Relaxed structures: TlGaSSe

Biaxial strain was applied to TlGaSSe in the (0001) plane. Positive strain is tensile. Indices refer to the conventional cell of the ordered crystal (P63mc). The atoms and the rest of the lattice relaxed, so that the only stress is the imposed one.

TlGaSSe (P63mc), relaxed in rVV10 (our DFT code):
{"group": "P6_3mc", "cell": {"a": 3.922, "c": 16.246}, "sites": [["Ga", "2b", "1/3", "2/3", 0.1587], ["S", "2b", "1/3", "2/3", 0.6004], ["Se", "2b", "1/3", "2/3", 0.9169], ["Tl", "2b", "1/3", "2/3", 0.3239]]}

TlGaSSe (P63mc), relaxed in r2SCAN+D3(BJ) (our DFT code):
{"group": "P6_3mc", "cell": {"a": 3.819, "c": 16.297}, "sites": [["Ga", "2b", "1/3", "2/3", 0.1613], ["S", "2b", "1/3", "2/3", 0.6039], ["Se", "2b", "1/3", "2/3", 0.9132], ["Tl", "2b", "1/3", "2/3", 0.3216]]}

TlGaSSe (P63mc), relaxed in SCAN+rVV10 (VASP):
{"group": "P6_3mc", "cell": {"a": 3.826, "c": 16.138}, "sites": [["Ga", "2b", "1/3", "2/3", 0.1612], ["S", "2b", "1/3", "2/3", 0.6031], ["Se", "2b", "1/3", "2/3", 0.9138], ["Tl", "2b", "1/3", "2/3", 0.3219]]}

TlGaSSe (P63mc), relaxed in HSE06+D3(BJ) (VASP):
{"group": "P6_3mc", "cell": {"a": 3.767, "c": 15.889}, "sites": [["Ga", "2b", "1/3", "2/3", 0.1598], ["S", "2b", "1/3", "2/3", 0.5999], ["Se", "2b", "1/3", "2/3", 0.9171], ["Tl", "2b", "1/3", "2/3", 0.3232]]}

TlGaSSe (P63mc), +1.2% biaxial strain in the (0001) plane, relaxed in rVV10 (our DFT code):
{"group": "P6_3mc", "cell": {"a": 3.969, "c": 16.106}, "sites": [["Ga", "2b", "1/3", "2/3", 0.1578], ["S", "2b", "1/3", "2/3", 0.6007], ["Se", "2b", "1/3", "2/3", 0.9168], ["Tl", "2b", "1/3", "2/3", 0.3247]]}

TlGaSSe (P63mc), +1.2% biaxial strain in the (0001) plane, relaxed in r2SCAN+D3(BJ) (our DFT code):
{"group": "P6_3mc", "cell": {"a": 3.865, "c": 16.162}, "sites": [["Ga", "2b", "1/3", "2/3", 0.1605], ["S", "2b", "1/3", "2/3", 0.6041], ["Se", "2b", "1/3", "2/3", 0.913], ["Tl", "2b", "1/3", "2/3", 0.3224]]}

TlGaSSe (P63mc), +1.2% biaxial strain in the (0001) plane, relaxed in SCAN+rVV10 (VASP):
{"group": "P6_3mc", "cell": {"a": 3.873, "c": 15.986}, "sites": [["Ga", "2b", "1/3", "2/3", 0.1603], ["S", "2b", "1/3", "2/3", 0.6033], ["Se", "2b", "1/3", "2/3", 0.9137], ["Tl", "2b", "1/3", "2/3", 0.3226]]}

TlGaSSe (P63mc), +1.2% biaxial strain in the (0001) plane, relaxed in HSE06+D3(BJ) (VASP):
{"group": "P6_3mc", "cell": {"a": 3.814, "c": 15.88}, "sites": [["Ga", "2b", "1/3", "2/3", 0.16], ["S", "2b", "1/3", "2/3", 0.6009], ["Se", "2b", "1/3", "2/3", 0.9157], ["Tl", "2b", "1/3", "2/3", 0.3234]]}

TlGaSSe (P63mc), +2.4% biaxial strain in the (0001) plane, relaxed in rVV10 (our DFT code):
{"group": "P6_3mc", "cell": {"a": 4.017, "c": 15.958}, "sites": [["Ga", "2b", "1/3", "2/3", 0.1567], ["S", "2b", "1/3", "2/3", 0.6009], ["Se", "2b", "1/3", "2/3", 0.9168], ["Tl", "2b", "1/3", "2/3", 0.3256]]}

TlGaSSe (P63mc), +2.4% biaxial strain in the (0001) plane, relaxed in r2SCAN+D3(BJ) (our DFT code):
{"group": "P6_3mc", "cell": {"a": 3.911, "c": 16.007}, "sites": [["Ga", "2b", "1/3", "2/3", 0.1595], ["S", "2b", "1/3", "2/3", 0.6043], ["Se", "2b", "1/3", "2/3", 0.9131], ["Tl", "2b", "1/3", "2/3", 0.3232]]}

TlGaSSe (P63mc), +2.4% biaxial strain in the (0001) plane, relaxed in SCAN+rVV10 (VASP):
{"group": "P6_3mc", "cell": {"a": 3.919, "c": 15.886}, "sites": [["Ga", "2b", "1/3", "2/3", 0.1598], ["S", "2b", "1/3", "2/3", 0.6036], ["Se", "2b", "1/3", "2/3", 0.9133], ["Tl", "2b", "1/3", "2/3", 0.3232]]}

TlGaSSe (P63mc), +2.4% biaxial strain in the (0001) plane, relaxed in HSE06+D3(BJ) (VASP):
{"group": "P6_3mc", "cell": {"a": 3.859, "c": 15.795}, "sites": [["Ga", "2b", "1/3", "2/3", 0.1595], ["S", "2b", "1/3", "2/3", 0.6016], ["Se", "2b", "1/3", "2/3", 0.915], ["Tl", "2b", "1/3", "2/3", 0.3239]]}

TlGaSSe (P63mc), +3.6% biaxial strain in the (0001) plane, relaxed in rVV10 (our DFT code):
{"group": "P6_3mc", "cell": {"a": 4.064, "c": 15.808}, "sites": [["Ga", "2b", "1/3", "2/3", 0.1555], ["S", "2b", "1/3", "2/3", 0.6014], ["Se", "2b", "1/3", "2/3", 0.9168], ["Tl", "2b", "1/3", "2/3", 0.3264]]}

TlGaSSe (P63mc), +3.6% biaxial strain in the (0001) plane, relaxed in LDA (GPAW):
{"group": "P6_3mc", "cell": {"a": 3.921, "c": 15.299}, "sites": [["Ga", "2b", "1/3", "2/3", 0.157], ["S", "2b", "1/3", "2/3", 0.5998], ["Se", "2b", "1/3", "2/3", 0.9172], ["Tl", "2b", "1/3", "2/3", 0.3261]]}

TlGaSSe (P63mc), +3.6% biaxial strain in the (0001) plane, relaxed in r2SCAN+D3(BJ) (our DFT code):
{"group": "P6_3mc", "cell": {"a": 3.957, "c": 15.846}, "sites": [["Ga", "2b", "1/3", "2/3", 0.1583], ["S", "2b", "1/3", "2/3", 0.6045], ["Se", "2b", "1/3", "2/3", 0.9131], ["Tl", "2b", "1/3", "2/3", 0.324]]}

TlGaSSe (P63mc), +3.6% biaxial strain in the (0001) plane, relaxed in SCAN+rVV10 (VASP):
{"group": "P6_3mc", "cell": {"a": 3.965, "c": 15.735}, "sites": [["Ga", "2b", "1/3", "2/3", 0.1588], ["S", "2b", "1/3", "2/3", 0.6038], ["Se", "2b", "1/3", "2/3", 0.9132], ["Tl", "2b", "1/3", "2/3", 0.3242]]}

TlGaSSe (P63mc), +3.6% biaxial strain in the (0001) plane, relaxed in HSE06+D3(BJ) (VASP):
{"group": "P6_3mc", "cell": {"a": 3.904, "c": 15.649}, "sites": [["Ga", "2b", "1/3", "2/3", 0.1584], ["S", "2b", "1/3", "2/3", 0.6023], ["Se", "2b", "1/3", "2/3", 0.9147], ["Tl", "2b", "1/3", "2/3", 0.3246]]}

TlGaSSe (P63mc), +3.6% biaxial strain in the (0001) plane, other dimensions held, relaxed in rVV10 (our DFT code):
{"group": "P6_3mc", "cell": {"a": 4.064, "c": 16.245}, "sites": [["Ga", "2b", "1/3", "2/3", 0.1578], ["S", "2b", "1/3", "2/3", 0.6039], ["Se", "2b", "1/3", "2/3", 0.9134], ["Tl", "2b", "1/3", "2/3", 0.3249]]}

TlGaSSe (P63mc), +3.6% biaxial strain in the (0001) plane, other dimensions held, relaxed in r2SCAN+D3(BJ) (our DFT code):
{"group": "P6_3mc", "cell": {"a": 3.957, "c": 16.297}, "sites": [["Ga", "2b", "1/3", "2/3", 0.1608], ["S", "2b", "1/3", "2/3", 0.6075], ["Se", "2b", "1/3", "2/3", 0.9094], ["Tl", "2b", "1/3", "2/3", 0.3224]]}

TlGaSSe (P63mc), +3.6% biaxial strain in the (0001) plane, other dimensions held, relaxed in SCAN+rVV10 (VASP):
{"group": "P6_3mc", "cell": {"a": 3.965, "c": 16.141}, "sites": [["Ga", "2b", "1/3", "2/3", 0.1605], ["S", "2b", "1/3", "2/3", 0.6072], ["Se", "2b", "1/3", "2/3", 0.9098], ["Tl", "2b", "1/3", "2/3", 0.3225]]}

TlGaSSe (P63mc), +3.6% biaxial strain in the (0001) plane, other dimensions held, relaxed in HSE06+D3(BJ) (VASP):
{"group": "P6_3mc", "cell": {"a": 3.904, "c": 15.884}, "sites": [["Ga", "2b", "1/3", "2/3", 0.1596], ["S", "2b", "1/3", "2/3", 0.6036], ["Se", "2b", "1/3", "2/3", 0.9129], ["Tl", "2b", "1/3", "2/3", 0.3239]]}
